Relaxed structures: CmCl3

Shear strain was applied to CmCl3 between [11-20] and [1-100]. The strain is the decrease of the right angle between them, in hundredths of a radian. Only the atoms relaxed in the strained cells.

CmCl3 (P63/m), +1.2% shear strain between [11-20] and [1-100], spin-polarized, relaxed in PBEsol:
{"group": "P2_1/m", "cell": {"a": 7.299, "b": 4.12, "c": 7.337, "beta": 119.48}, "sites": [["Cl", "2e", 0.085, 0.75, 0.6973], ["Cl", "2e", 0.3043, 0.75, 0.3915], ["Cl", "2e", 0.389, 0.25, 0.0867], ["Cm", "2e", 0.3336, 0.25, 0.6681]]}

CmCl3 (P63/m), +1.2% shear strain between [11-20] and [1-100], spin-polarized, relaxed in PBEsol+U:
{"group": "P2_1/m", "cell": {"a": 7.315, "b": 4.154, "c": 7.353, "beta": 119.48}, "sites": [["Cl", "2e", 0.0847, 0.75, 0.6966], ["Cl", "2e", 0.3036, 0.75, 0.3908], ["Cl", "2e", 0.3885, 0.25, 0.0865], ["Cm", "2e", 0.3337, 0.25, 0.668]]}

CmCl3 (P63/m), +1.2% shear strain between [11-20] and [1-100], spin-polarized, relaxed in r2SCAN:
{"group": "P2_1/m", "cell": {"a": 7.414, "b": 4.193, "c": 7.453, "beta": 119.48}, "sites": [["Cl", "2e", 0.0863, 0.75, 0.6969], ["Cl", "2e", 0.3041, 0.75, 0.3921], ["Cl", "2e", 0.3899, 0.25, 0.0875], ["Cm", "2e", 0.3337, 0.25, 0.6679]]}

CmCl3 (P63/m), +2.4% shear strain between [11-20] and [1-100], spin-polarized, relaxed in PBEsol:
{"group": "P2_1/m", "cell": {"a": 7.261, "b": 4.12, "c": 7.337, "beta": 118.97}, "sites": [["Cl", "2e", 0.084, 0.75, 0.6973], ["Cl", "2e", 0.3045, 0.75, 0.3926], ["Cl", "2e", 0.3881, 0.25, 0.0869], ["Cm", "2e", 0.3339, 0.25, 0.6692]]}

CmCl3 (P63/m), +2.4% shear strain between [11-20] and [1-100], spin-polarized, relaxed in PBEsol+U:
{"group": "P2_1/m", "cell": {"a": 7.277, "b": 4.154, "c": 7.354, "beta": 118.97}, "sites": [["Cl", "2e", 0.0833, 0.75, 0.6969], ["Cl", "2e", 0.3047, 0.75, 0.3925], ["Cl", "2e", 0.388, 0.25, 0.0866], ["Cm", "2e", 0.3337, 0.25, 0.6692]]}

CmCl3 (P63/m), +2.4% shear strain between [11-20] and [1-100], spin-polarized, relaxed in r2SCAN:
{"group": "P2_1/m", "cell": {"a": 7.376, "b": 4.193, "c": 7.453, "beta": 118.97}, "sites": [["Cl", "2e", 0.0847, 0.75, 0.6966], ["Cl", "2e", 0.3053, 0.75, 0.3937], ["Cl", "2e", 0.3891, 0.25, 0.0874], ["Cm", "2e", 0.334, 0.25, 0.6693]]}

CmCl3 (P63/m), +3.6% shear strain between [11-20] and [1-100], spin-polarized, relaxed in PBEsol:
{"group": "P2_1/m", "cell": {"a": 7.223, "b": 4.12, "c": 7.338, "beta": 118.44}, "sites": [["Cl", "2e", 0.0828, 0.75, 0.6973], ["Cl", "2e", 0.3055, 0.75, 0.3944], ["Cl", "2e", 0.3876, 0.25, 0.0873], ["Cm", "2e", 0.3342, 0.25, 0.6705]]}

CmCl3 (P63/m), +3.6% shear strain between [11-20] and [1-100], spin-polarized, relaxed in PBEsol+U:
{"group": "P2_1/m", "cell": {"a": 7.239, "b": 4.154, "c": 7.354, "beta": 118.44}, "sites": [["Cl", "2e", 0.0821, 0.75, 0.6971], ["Cl", "2e", 0.3055, 0.75, 0.3941], ["Cl", "2e", 0.3874, 0.25, 0.087], ["Cm", "2e", 0.3339, 0.25, 0.6704]]}

CmCl3 (P63/m), +3.6% shear strain between [11-20] and [1-100], spin-polarized, relaxed in r2SCAN:
{"group": "P2_1/m", "cell": {"a": 7.337, "b": 4.193, "c": 7.454, "beta": 118.44}, "sites": [["Cl", "2e", 0.0837, 0.75, 0.6968], ["Cl", "2e", 0.3061, 0.75, 0.3954], ["Cl", "2e", 0.3885, 0.25, 0.0877], ["Cm", "2e", 0.3343, 0.25, 0.6706]]}
